Relaxed structures: Hf2TiVN4

The amount of O in Hf2TiVN4 was varied, by putting it in place of one N atom (next to 3 Hf and 3 V) in cells of 32 and 8 atoms. In each cell the atoms and the lattice relaxed.

Hf2TiVN4 (R-3m), relaxed in HSE06:
{"group": "R-3m", "cell": {"a": 3.101, "c": 29.66}, "sites": [["Hf", "6c", 0, 0, 0.252], ["N", "6c", 0, 0, 0.1256], ["N", "6c", 0, 0, 0.3726], ["Ti", "3b", 0, 0, 0.5], ["V", "3a", 0, 0, 0]]}

O substituting for N (next to 3 Hf and 3 V) in Hf2TiVN4 (R-3m), 6.25% O, spin-polarized, relaxed in PBEsol:
{"group": "R3m", "cell": {"a": 6.183, "c": 29.713}, "sites": [["Hf", "3a", 0, 0, 0.2498], ["Hf", "3a", 0, 0, 0.7528], ["Hf", "9b", 0.0044, 0.5022, 0.2499], ["Hf", "9b", 0.1681, 0.3362, 0.0837], ["N", "3a", 0, 0, 0.1248], ["N", "3a", 0, 0, 0.374], ["N", "3a", 0, 0, 0.6262], ["N", "9b", 0.0014, 0.5007, 0.3741], ["N", "9b", 0.0016, 0.5008, 0.8726], ["N", "9b", 0.0026, 0.5013, 0.6259], ["N", "9b", 0.1684, 0.3367, 0.4625], ["O", "3a", 0, 0, 0.872], ["Ti", "3a", 0, 0, 0], ["Ti", "9b", 0.0029, 0.5015, 0.9996], ["V", "3a", 0, 0, 0.4989], ["V", "9b", 0.1859, 0.3718, 0.8321]]}

O substituting for N (next to 3 Hf and 3 V) in Hf2TiVN4 (R-3m), 25% O, spin-polarized, relaxed in PBEsol:
8
Lattice="3.0935 0 0 -1.5467 -2.679 0 0 1.786 -10.0075" pbc="T T T"
O 1.547 0.893 -8.767
Hf 0 0 -7.416
N 1.547 -0.893 -6.189
Ti 1.547 0.893 -5.047
N 0 0 -3.786
Hf 1.547 -0.893 -2.463
N 0 -1.786 -1.148
V 0 0 -0.21

O substituting for N (next to 3 Hf and 3 V) in Hf2TiVN4 (R-3m), 25% O, spin-polarized, relaxed in HSE06 (doubtful):
8
Lattice="3.1492 0 0 -1.5746 -2.7273 0 0 1.8182 -9.9686" pbc="T T T"
O 1.575 0.909 -8.72
Hf 0 0 -7.365
N 1.575 -0.909 -6.183
Ti 1.575 0.909 -5.028
N 0 0 -3.766
Hf 1.575 -0.909 -2.492
N 0 -1.818 -1.219
V 0 0 -0.117
